Relaxed structures: NaAsS2

Films of NaAsS2 with (001) faces were cut to different thicknesses. Each has the bulk's composition, and bare surfaces. Indices refer to the conventional cell of the ordered crystal (C2/c). The in-plane lattice was held at the bulk's, and all atoms relaxed.

The (001) surface of NaAsS2 (C2/c), 5.5 Å film, relaxed in HSE06 (VASP):
8
Lattice="5.7746 -0.0503 0 -0.318 5.7661 0 0 0 16.0296" pbc="T T F"
S 1.549 2.776 6.482
Na 1.061 5.634 6.738
As 3.673 3.013 6.799
S 3.945 5.335 6.906
S 3.908 2.891 9.124
As 4.18 5.213 9.231
Na 1.017 2.642 9.291
S 0.53 5.501 9.548

The (001) surface of NaAsS2 (C2/c), 5.5 Å film, relaxed in PBEsol (GPAW):
8
Lattice="5.6216 0 0 -0.2607 5.6155 0 0 0 16.0296" pbc="T T F"
S 1.453 2.721 6.462
Na 1.062 5.515 6.734
As 3.599 2.932 6.791
S 3.879 5.309 6.903
S 3.836 2.773 9.126
As 4.116 5.15 9.239
Na 1.032 2.567 9.296
S 0.641 5.361 9.567

The (001) surface of NaAsS2 (C2/c), 5.5 Å film, relaxed in r2SCAN (VASP):
8
Lattice="5.7176 -0.019 0 -0.2841 5.7105 0 0 0 16.0296" pbc="T T F"
S 1.505 2.758 6.489
Na 1.06 5.59 6.725
As 3.636 2.99 6.792
S 3.92 5.339 6.898
S 3.9 2.853 9.132
As 4.184 5.201 9.238
Na 1.043 2.62 9.305
S 0.597 5.452 9.541

The (001) surface of NaAsS2 (C2/c), 8.2 Å film, relaxed in HSE06 (VASP):
12
Lattice="5.7746 -0.0503 0 -0.318 5.7661 0 0 0 18.777" pbc="T T F"
Na 1.13 5.569 6.47
S 1.589 2.711 6.555
S 4.027 5.186 6.828
As 3.718 2.948 6.918
S 3.83 2.996 9.315
Na 0.968 2.675 9.388
As 3.988 5.254 9.388
S 0.462 5.567 9.462
S 4.058 5.218 11.949
As 0.505 5.681 11.859
S 0.96 2.052 12.222
Na 3.859 2.328 12.307

The (001) surface of NaAsS2 (C2/c), 8.2 Å film, relaxed in PBEsol (GPAW):
12
Lattice="5.6216 0 0 -0.2607 5.6155 0 0 0 18.777" pbc="T T F"
S 1.493 2.656 6.536
Na 1.13 5.456 6.451
S 3.954 5.149 6.833
As 3.649 2.873 6.885
S 3.78 2.849 9.302
Na 0.983 2.597 9.388
As 3.937 5.144 9.388
S 0.6 5.407 9.475
S 3.933 5.126 11.944
As 0.571 5.537 11.892
S 0.948 2.085 12.241
Na 3.756 2.318 12.326

The (001) surface of NaAsS2 (C2/c), 8.2 Å film, relaxed in r2SCAN (VASP):
12
Lattice="5.7176 -0.019 0 -0.2841 5.7105 0 0 0 18.777" pbc="T T F"
Na 1.123 5.514 6.495
S 1.537 2.68 6.56
S 3.987 5.166 6.811
As 3.674 2.914 6.893
S 3.825 2.937 9.322
Na 0.978 2.65 9.388
As 3.995 5.209 9.388
S 0.539 5.503 9.455
As 0.555 5.655 11.884
S 4.037 5.219 11.966
S 0.974 2.09 12.217
Na 3.841 2.354 12.282

The (001) surface of NaAsS2 (C2/c), 11.0 Å film, relaxed in HSE06 (VASP):
16
Lattice="5.7746 -0.0503 0 -0.318 5.7661 0 0 0 21.5244" pbc="T T F"
S 1.571 2.857 6.455
Na 1.088 5.726 6.588
As 3.693 3.085 6.817
S 3.978 5.36 6.805
Na 0.976 2.833 9.241
S 3.861 3.106 9.188
As 4.105 5.397 9.216
S 0.504 5.71 9.435
S 3.972 5.077 12.09
S 0.932 1.915 12.337
Na 3.817 2.188 12.283
As 0.371 5.39 12.308
As 1.101 1.936 14.708
S 0.497 5.427 14.719
Na 3.388 5.061 14.936
S 3.222 2.164 15.07

The (001) surface of NaAsS2 (C2/c), 11.0 Å film, relaxed in PBEsol (GPAW):
16
Lattice="5.6216 0 0 -0.2607 5.6155 0 0 0 21.5244" pbc="T T F"
S 1.453 2.803 6.458
Na 1.054 5.604 6.562
As 3.601 3.023 6.837
S 3.877 5.316 6.857
Na 0.951 2.752 9.236
S 3.752 2.976 9.249
As 3.959 5.291 9.343
S 0.568 5.566 9.507
S 3.881 4.983 12.017
As 0.49 5.257 12.181
S 0.958 1.956 12.275
Na 3.759 2.181 12.289
As 1.109 1.91 14.687
S 0.571 5.233 14.667
Na 3.395 4.944 14.962
S 3.257 2.13 15.066

The (001) surface of NaAsS2 (C2/c), 11.0 Å film, relaxed in r2SCAN (VASP):
16
Lattice="5.7176 -0.019 0 -0.2841 5.7105 0 0 0 21.5244" pbc="T T F"
S 1.491 2.775 6.487
Na 1.036 5.616 6.585
As 3.618 3.003 6.835
S 3.906 5.289 6.807
S 3.82 3.024 9.244
Na 0.97 2.762 9.287
As 4.062 5.331 9.257
S 0.538 5.613 9.433
S 3.951 5.098 12.091
Na 3.803 2.238 12.238
S 0.953 1.976 12.28
As 0.427 5.379 12.267
As 1.155 1.997 14.69
S 0.583 5.421 14.717
Na 3.453 5.094 14.939
S 3.282 2.225 15.037
